Cd2AsBr (R-3m)

Cd2AsBr was derived from Cd2AsI (R-3m; itself made from GeTe by substitution) by replacing I by Br.

Quantum ESPRESSO relaxed the cell in PBE, with GBRV 1.5 ultrasoft PBE pseudopotentials, cutoffs of 45 Ry for the orbitals and 360 Ry for the density, and Gaussian smearing of 0.1 eV. A copy was also relaxed with the machine-learned potential MACE-MPA-0.

Computing times, on virtual CPUs of a shared server
Method | k-points | One run
PBE (Quantum ESPRESSO) | 11×11×11 | 3.1 min on 2 CPUs
r2SCAN (VASP) | 11×11×11 | not given
MACE-MPA-0 | n/a | under 1 s on 1 CPU
One run is the wall time to compute the 4-atom cell from scratch, at fixed geometry with those k-points, plus any analysis of its bands, orbitals and charges, which differs between methods.

A machine-learned potential finds that this structure, once disturbed, distorts and gains at least 24 meV per atom. The density of states is a broadened average over interpolated bands, and can be 20% or more from the value at the Fermi level itself. The formation energy's elemental references include the Br2 molecule. The Fermi velocity is from interpolated bands, which at times puts it 10 to 20% too low.

The crystal is trigonal (R-3m). Its primitive cell in extended XYZ format, in Å:
4
Lattice="-4.1817 0 0 2.0908 -3.6215 0 2.0908 1.2072 6.8577" pbc="T T T"
As 0 0 0
Cd 0 0 5.48
Cd 0 -2.414 1.378
Br 2.091 -1.207 3.429

At 0 K, local-orbital LDA in the program CP2K finds no imaginary vibration at the zone centre, though MACE-MPA-0 finds it unstable, with imaginary vibration at the zone centre (down to 44i cm⁻¹).

Property | Method and value
Formation energy (eV/atom) | PBE gives −0.319, MACE-MPA-0 gives −0.357
Volume per atom (Å³) | PBE gives 25.96, MACE-MPA-0 gives 26.10
Density of states at E_F (states/eV per atom) | PBE gives 0.22
Highest phonon at Γ (cm⁻¹) | MACE-MPA-0 gives 127
Mean Fermi velocity (10⁵ m/s) | PBE gives 5.7

It has no band gap in PBE, and the states at the Fermi level are mainly As p and Cd s. Local-orbital LDA in the program CP2K disagrees on the volume per atom, giving 23.55 Å³.